Relaxed structures: Eu2O2S

In Eu2O2S, every S atom was replaced by Se or Te. Each began in the structure of Eu2O2S, and the atoms and the lattice relaxed within its symmetry.

Eu2O2S (P-3m1), spin-polarized, relaxed in PBEsol (VASP):
{"group": "P-3m1", "cell": {"a": 3.843, "c": 6.639}, "sites": [["Eu", "2d", "1/3", "2/3", 0.2802], ["O", "2d", "1/3", "2/3", 0.6314], ["S", "1a", 0, 0, 0]]}

Eu2O2Se (P-3m1), spin-polarized, relaxed in PBEsol (VASP):
{"group": "P-3m1", "cell": {"a": 3.87, "c": 6.938}, "sites": [["Eu", "2d", "1/3", "2/3", 0.2921], ["O", "2d", "1/3", "2/3", 0.6275], ["Se", "1a", 0, 0, 0]]}

Eu2O2Se (P-3m1), held on the lattice of Eu2O2S, spin-polarized, relaxed in PBEsol (VASP):
{"group": "P-3m1", "cell": {"a": 3.843, "c": 6.639}, "sites": [["Eu", "2d", "1/3", "2/3", 0.2875], ["O", "2d", "1/3", "2/3", 0.6309], ["Se", "1a", 0, 0, 0]]}
